Sc4C2SbTe (P-6m2)

The starting structure is a calculated one from the Open Quantum Materials Database.

The geometry is from r2SCAN (our DFT code, 500 eV cutoff) under symmetry constraints. Values from PBEsol (our DFT code) and the machine-learned potential PET-MAD-S 1.6 follow a separate relaxation.

Computing times, on virtual CPUs of a shared AMD EPYC server
Method | k-points | One run
r2SCAN (our DFT code) | 13×13×3 | 58 s on 1 CPU
r2SCAN (VASP) | 13×13×3 | not given
PBEsol (our DFT code) | 13×13×3 | 34 s on 1 CPU
TM (VASP) | 13×13×3 | not given
r2SCAN+SOC (our DFT code) | 13×13×3 | 2.1 min on 1 CPU
HSE06 (our DFT code) | 12×12×3 | 52 s on 8 CPUs
PET-MAD-S 1.6 | n/a | under 1 s on 1 CPU
One run is the wall time to compute the 8-atom cell from scratch, at fixed geometry with those k-points, plus any analysis of its bands, orbitals and charges, which differs between methods.

The formation energy's elemental references include diamond-cubic C. The density of states is a broadened average over interpolated bands, and can be 20% or more from the value at the Fermi level itself.

The crystal is hexagonal (P-6m2). Its primitive cell in POSCAR format:
Sc4C2SbTe
1.0
3.495 0 0
-1.7475 3.0267 0
0 0 13.7032
C Sc Sb Te
2 4 1 1
Direct
0.6667 0.3333 0.2556
0.6667 0.3333 0.7444
0 0 0.3416
0 0 0.6584
0.3333 0.6667 0.1684
0.3333 0.6667 0.8316
0 0 0
0.3333 0.6667 0.5

Property | r2SCAN | PBEsol | PET-MAD-S 1.6
Formation energy (eV/atom) | −0.984 | −0.868 | −0.979
Volume per atom (Å³) | 18.12 | 17.53 | 18.12
Bulk modulus (GPa) | n/a | 107 | 95
Density of states at E_F (states/eV per atom) | 0.28 | 0.32 | n/a
Shear modulus (GPa) | n/a | 65 | 69
Debye temperature from elasticity (K) | n/a | 443 | 457
Highest phonon at Γ (cm⁻¹) | n/a | 516 | 511

It has no band gap in r2SCAN, and the states at the Fermi level are mainly Sc d. It has none in HSE06 either.

At 0 K, PBEsol finds no imaginary vibration at the zone centre.